Be2Zn2STe3 (R3m)

This crystal was derived from Hg2Zn2STe3 (R3m; itself made from ZnTe by substitution) by replacing Hg by Mg, then replacing Mg by Be.

How was it computed?
Structure relaxed by HSE06 in our DFT code. Relaxed separately: r2SCAN (our DFT code) and the machine-learned potential PET-OMat-S.

Computing times, on virtual CPUs of a shared Intel Xeon server
Method | k-points | One run
HSE06 (our DFT code) | 4×4×4 | 1.8 min on 2 CPUs
r2SCAN (our DFT code) | 7×7×7 | 2.4 min on 1 CPU
r2SCAN+D4 (VASP) | 7×7×7 | not given
DSH (VASP) | 4×4×4 | not given
PET-OMat-S | n/a | under 1 s on 1 CPU
One run is the wall time to compute the 8-atom cell from scratch, at fixed geometry with those k-points, plus any analysis of its bands, orbitals and charges, which differs between methods. One run of DSH (VASP) leaves out the run for its permittivity. Semilocal runs correct the energies, forces and stresses of HSE06 (our DFT code) for a coarse k-mesh, and a single run's time leaves them out.

Spin-orbit coupling is left out of the properties listed below, though the crystal holds Te. The formation energy's elemental references include the S8 molecule. The HSE06 k-mesh is coarse, which can put its gap about 0.05 eV off.

Where are the atoms?
The crystal is trigonal (R3m). Its primitive cell in extended XYZ format, in Å:
8
Lattice="-4.0416 0 0 2.0208 -3.5001 0 2.0208 1.1667 13.1832" pbc="T T T"
S 0 0 7.295
Zn 0 -2.333 7.998
Zn -2.021 -1.167 1.765
Te 0 -2.333 10.652
Te -2.021 -1.167 4.39
Te 0 -2.333 0.681
Be 2.021 -1.167 11.44
Be 0 0 5.215

What is known of its stability?
At 0 K, PBEsol in our DFT code finds no imaginary vibration at the zone centre.

What does the calculation predict?
Band gap (eV): HSE06 gives 1.70, r2SCAN gives 1.21
Formation energy (eV/atom): HSE06 gives −0.627, r2SCAN gives −0.603, PET-OMat-S gives −0.497
Volume per atom (Å³): HSE06 gives 23.31, r2SCAN gives 23.28, PET-OMat-S gives 23.72
Bulk modulus (GPa): HSE06 gives 59, r2SCAN gives 59, PET-OMat-S gives 53
Harmonic-mean electron mass (m_e): r2SCAN gives 0.215
Harmonic-mean hole mass (m_e): r2SCAN gives 0.32

In HSE06 the gap is direct. GAM in the program VASP disagrees on the formation energy, giving −0.138 eV/atom. LDA in the program VASP disagrees on the band gap, giving 0.61 eV.